Relaxed structures: Ge3N4

In Ge3N4, a fraction x of the Ge atoms was replaced by Sn. Every composition used one cell of 14 atoms with 6 of these sites, and the atoms and the lattice relaxed.

Sn2GeN4 (P21/m), relaxed in r2SCAN:
{"group": "P2_1/m", "cell": {"a": 8.539, "b": 3.309, "c": 8.608, "beta": 119.15}, "sites": [["Ge", "2e", 0.4126, 0.25, 0.2406], ["N", "2e", 0.019, 0.25, 0.3259], ["N", "2e", 0.3215, 0.25, 0.9977], ["N", "2e", 0.3429, 0.75, 0.2977], ["N", "2e", 0.3444, 0.75, 0.67], ["Sn", "2e", 0.1733, 0.75, 0.4042], ["Sn", "2e", 0.2506, 0.75, 0.8458]]}

Sn5GeN8 (Pm), relaxed in r2SCAN:
{"group": "Pm", "cell": {"a": 8.645, "b": 3.376, "c": 8.724, "beta": 119.65}, "sites": [["Ge", "1a", 0.5887, 0, 0.832], ["N", "1a", 0.3015, 0, 0.0223], ["N", "1a", 0.3472, 0, 0.683], ["N", "1a", 0.6898, 0, 0.6876], ["N", "1a", 0.9882, 0, 0.2948], ["N", "1b", 0.0095, 0.5, 0.6747], ["N", "1b", 0.3505, 0.5, 0.3635], ["N", "1b", 0.6528, 0.5, 0.9596], ["N", "1b", 0.6702, 0.5, 0.3287], ["Sn", "1a", 0.1568, 0, 0.7547], ["Sn", "1a", 0.2605, 0, 0.4209], ["Sn", "1b", 0.4061, 0.5, 0.1602], ["Sn", "1b", 0.7399, 0.5, 0.5889], ["Sn", "1b", 0.8382, 0.5, 0.2293]]}
